Trigonal CaPdAs2O6 from first principles

CaPdAs2O6 was built from SrPdBi2O6 (R3) by replacing Sr by Ca, then replacing Bi by As.

Structure relaxed by PBEsol in our DFT code. Also run on that structure: the hybrid HSE06 (VASP). Relaxed separately: the machine-learned potential MACE-MPA-0 and r2SCAN (our DFT code).

Computing times, on virtual CPUs of a shared Intel Xeon server
Method | k-points | One run
PBEsol (our DFT code) | 6×6×6 | 80 s on 1 CPU
r2SCAN (our DFT code) | 6×6×6 | 79 s on 1 CPU
HISS (our DFT code) | 3×3×3 | 96 s on 1 CPU
HSE06 (VASP) | 3×3×3 | not given
MACE-MPA-0 | n/a | under 1 s on 1 CPU
One run is the wall time to compute the 10-atom cell from scratch, at fixed geometry with those k-points, plus any analysis of its bands, orbitals and charges, which differs between methods.

The relaxed crystal lies within 0.1 Å of the higher symmetry R3m. In a test of crystals so near a higher symmetry, about one in twenty had stopped over 1 meV per atom short of its minimum. A review of the runs doubts the band gap and harmonic-mean electron mass from PBEsol (our DFT code), HISS (our DFT code) and HSE06 (VASP), as the cell may not be fully relaxed.

data_CaPdAs2O6
_symmetry_space_group_name_H-M 'R3'
_symmetry_Int_Tables_number 146
_cell_length_a 5.651
_cell_length_b 5.651
_cell_length_c 16.262
_cell_angle_alpha 90
_cell_angle_beta 90
_cell_angle_gamma 120
loop_
_atom_site_label
_atom_site_fract_x
_atom_site_fract_y
_atom_site_fract_z
O1 0.0435 0.5143 0.2794
O2 0.1642 0.3116 0.1285
Ca1 0 0 0.0163
Pd1 0 0 0.5274
As1 0 0 0.193
As2 0 0 0.6851

Ca has 6 O at 2.17 to 2.38 Å.

Property | PBEsol | HSE06 | MACE-MPA-0 | r2SCAN
Band gap (eV) | 1.06 | 2.47 | n/a | 1.28
Formation energy (eV/atom) | −1.279 | n/a | −1.404 | −1.334
Volume per atom (Å³) | 14.99 | n/a | 15.78 | 15.27
Mean static permittivity | n/a | n/a | n/a | 7.8
Bulk modulus (GPa) | n/a | n/a | 64 | 74
Harmonic-mean electron mass (m_e) | 1.066 | n/a | n/a | 1.132

In PBEsol the valence edge is mainly O p and Pd d; the conduction edge is mainly Pd d and O p. In GPAW, PBEsol gives a harmonic-mean electron mass of 1.229 m_e. Local-orbital WC in the program SIESTA disagrees on the harmonic-mean electron mass, giving 1.586 m_e. The hybrid HISS in our DFT code disagrees on the band gap, giving 3.13 eV.

At 0 K, PBEsol finds it unstable, with imaginary vibration at the zone centre (down to 27i cm⁻¹), though r2SCAN finds no imaginary vibration at the zone centre.